Relaxed structures: Ta2Nb2As4SbP3

Biaxial strain was applied to Ta2Nb2As4SbP3 in the (010) plane. Positive strain is tensile. Indices refer to the conventional cell of the ordered crystal (Cm). The atoms and the rest of the lattice relaxed, so that the only stress is the imposed one.

Ta2Nb2As4SbP3 (Cm), -0.5% biaxial strain in the (010) plane, relaxed in PBEsol (VASP):
{"group": "Cm", "cell": {"a": 9.222, "b": 3.36, "c": 13.586, "beta": 97.5}, "sites": [["As", "2a", 0.1079, 0, 0.2705], ["As", "2a", 0.1518, 0, 0.5613], ["As", "2a", 0.3574, 0, 0.9387], ["As", "2a", 0.3678, 0.5, 0.7377], ["Nb", "2a", 0.0606, 0.5, 0.4124], ["Nb", "2a", 0.4491, 0.5, 0.0871], ["P", "2a", 0.1207, 0.5, 0.7631], ["P", "2a", 0.1527, 0.5, 0.0421], ["P", "2a", 0.3564, 0.5, 0.4552], ["Sb", "2a", 0.3672, 0, 0.2338], ["Ta", "2a", 0.067, 0, 0.8962], ["Ta", "2a", 0.4415, 0, 0.602]]}

Ta2Nb2As4SbP3 (Cm), -1% biaxial strain in the (010) plane, relaxed in PBEsol (VASP):
{"group": "Cm", "cell": {"a": 9.175, "b": 3.371, "c": 13.517, "beta": 97.5}, "sites": [["As", "2a", 0.1077, 0, 0.2706], ["As", "2a", 0.1516, 0, 0.5616], ["As", "2a", 0.3577, 0, 0.9383], ["As", "2a", 0.3677, 0.5, 0.7375], ["Nb", "2a", 0.0607, 0.5, 0.4124], ["Nb", "2a", 0.449, 0.5, 0.0871], ["P", "2a", 0.1207, 0.5, 0.7632], ["P", "2a", 0.1531, 0.5, 0.0425], ["P", "2a", 0.3561, 0.5, 0.4548], ["Sb", "2a", 0.3671, 0, 0.2336], ["Ta", "2a", 0.0673, 0, 0.8963], ["Ta", "2a", 0.4412, 0, 0.6019]]}

Ta2Nb2As4SbP3 (Cm), -1.5% biaxial strain in the (010) plane, relaxed in PBEsol (VASP):
{"group": "Cm", "cell": {"a": 9.129, "b": 3.383, "c": 13.449, "beta": 97.5}, "sites": [["As", "2a", 0.1076, 0, 0.2708], ["As", "2a", 0.1513, 0, 0.5621], ["As", "2a", 0.3579, 0, 0.938], ["As", "2a", 0.3677, 0.5, 0.7374], ["Nb", "2a", 0.061, 0.5, 0.4126], ["Nb", "2a", 0.4489, 0.5, 0.087], ["P", "2a", 0.1208, 0.5, 0.7634], ["P", "2a", 0.1533, 0.5, 0.0428], ["P", "2a", 0.3559, 0.5, 0.4543], ["Sb", "2a", 0.3671, 0, 0.2334], ["Ta", "2a", 0.0675, 0, 0.8964], ["Ta", "2a", 0.441, 0, 0.6018]]}

Ta2Nb2As4SbP3 (Cm), -1.5% biaxial strain in the (010) plane, other dimensions held, relaxed in PBEsol (VASP):
{"group": "Cm", "cell": {"a": 9.129, "b": 3.35, "c": 13.449, "beta": 97.5}, "sites": [["As", "2a", 0.1076, 0, 0.2705], ["As", "2a", 0.1518, 0, 0.562], ["As", "2a", 0.3575, 0, 0.938], ["As", "2a", 0.3677, 0.5, 0.7376], ["Nb", "2a", 0.0608, 0.5, 0.4124], ["Nb", "2a", 0.4492, 0.5, 0.0872], ["P", "2a", 0.1208, 0.5, 0.7631], ["P", "2a", 0.1538, 0.5, 0.0431], ["P", "2a", 0.3555, 0.5, 0.4541], ["Sb", "2a", 0.3667, 0, 0.2336], ["Ta", "2a", 0.0676, 0, 0.8965], ["Ta", "2a", 0.441, 0, 0.6018]]}
